SnTeClI (Cm)

SnTeClI was built from SnSeClI (Cm; itself made from BiI by substitution) by replacing Se by Te.

The DFT code relaxed the cell in PBE+D3(BJ), with the DFT code's soft PAW datasets, plane waves to 420 eV, Gaussian smearing of 0.1 eV. That geometry also served for r2SCAN.

Computing times, on virtual CPUs of a shared Intel Xeon (Granite Rapids) server
Method | k-points | One run
PBE+D3(BJ) | 8×8×2 | 3.4 min on 6 CPUs
r2SCAN | 8×8×2 | 5.4 min on 2 CPUs
One run is the wall time to compute the 16-atom cell from scratch, at fixed geometry with those k-points, plus any analysis of its bands, orbitals and charges, which differs between methods.

A machine-learned potential finds that this structure, once disturbed, distorts and gains at least 42 meV per atom. The density of states is a broadened average over interpolated bands, and can be 20% or more from the value at the Fermi level itself. The formation energy's elemental references include the I2 molecule.

Monoclinic, Cm (No. 8), with a = 14.877 Å, b = 4.121 Å, c = 18.347 Å, β = 95.8°
Cl 2a (0.1171, 0, 0.5811), 2a (0.8867, 0, 0.4008), 2a (0.6870, 0, 0.9671), 2a (0.4702, 0, 0.1111)
Te 2a (0.7364, 0, 0.5877), 2a (0.9333, 0, 0.9284), 2a (0.5986, 0, 0.7741), 2a (0.9623, 0, 0.7816)
Sn 2a (0.2239, 0, 0.4221), 2a (0.1029, 0, 0.0247), 2a (0.3349, 0, 0.2977), 2a (0.9623, 0, 0.2143)
I 2a (0.3806, 0, 0.5925), 2a (0.5926, 0, 0.3532), 2a (0.2552, 0, 0.7865), 2a (0.7560, 0, 0.1771)

Property | PBE+D3(BJ) | r2SCAN
Formation energy (eV/atom) | −0.473 | n/a
Volume per atom (Å³) | 34.98 | n/a
Density of states within 0.4 eV of E_F (states/eV per atom) | 0.22 | 0.18

It has no band gap in PBE+D3(BJ).